Relaxed structures: In4TeSe2S

In In4TeSe2S, one S atom in 4 was replaced by N or P. All runs used one cell of 32 atoms, in which the atoms and the lattice relaxed.

In4TeSe2S (P3m1), relaxed in PBE+D3(BJ) (GPAW):
{"group": "P3m1", "cell": {"a": 4.066, "c": 16.604}, "sites": [["In", "1b", "1/3", "2/3", 0.4097], ["In", "1b", "1/3", "2/3", 0.5774], ["In", "1c", "2/3", "1/3", 0.0967], ["In", "1c", "2/3", "1/3", 0.9293], ["S", "1a", 0, 0, 0.1612], ["Se", "1c", "2/3", "1/3", 0.3341], ["Se", "1c", "2/3", "1/3", 0.654], ["Te", "1a", 0, 0, 0.8375]]}

N substituting for S in In4TeSe2S (P3m1), 1 in 4, spin-polarized, relaxed in PBE+D3(BJ) (GPAW):
{"group": "P3m1", "cell": {"a": 8.084, "c": 16.289}, "sites": [["In", "1b", "1/3", "2/3", 0.0995], ["In", "1b", "1/3", "2/3", 0.9296], ["In", "1c", "2/3", "1/3", 0.4027], ["In", "1c", "2/3", "1/3", 0.5744], ["In", "3d", 0.1669, 0.3338, 0.5774], ["In", "3d", 0.1671, 0.3342, 0.4067], ["In", "3d", 0.2958, 0.1479, 0.1073], ["In", "3d", 0.3303, 0.1651, 0.9351], ["N", "1a", 0, 0, 0.1461], ["S", "3d", 0.5002, 0.0003, 0.1612], ["Se", "1b", "1/3", "2/3", 0.3293], ["Se", "1b", "1/3", "2/3", 0.6564], ["Se", "3d", 0.3294, 0.1647, 0.328], ["Se", "3d", 0.335, 0.1675, 0.6547], ["Te", "1a", 0, 0, 0.8361], ["Te", "3d", 0.5022, 0.0044, 0.8382]]}

P substituting for S in In4TeSe2S (P3m1), 1 in 4, spin-polarized, relaxed in PBE+D3(BJ) (GPAW):
{"group": "P3m1", "cell": {"a": 8.166, "c": 16.353}, "sites": [["In", "1b", "1/3", "2/3", 0.0966], ["In", "1b", "1/3", "2/3", 0.9264], ["In", "1c", "2/3", "1/3", 0.4085], ["In", "1c", "2/3", "1/3", 0.5791], ["In", "3d", 0.1669, 0.3338, 0.5785], ["In", "3d", 0.1671, 0.3342, 0.4079], ["In", "3d", 0.3196, 0.1598, 0.1004], ["In", "3d", 0.3349, 0.1675, 0.9296], ["P", "1a", 0, 0, 0.1718], ["S", "3d", 0.5004, 0.0008, 0.1581], ["Se", "1b", "1/3", "2/3", 0.3315], ["Se", "1b", "1/3", "2/3", 0.6557], ["Se", "3d", 0.3327, 0.1663, 0.6553], ["Se", "3d", 0.3331, 0.1665, 0.3328], ["Te", "1a", 0, 0, 0.8372], ["Te", "3d", 0.5008, 0.0017, 0.8352]]}
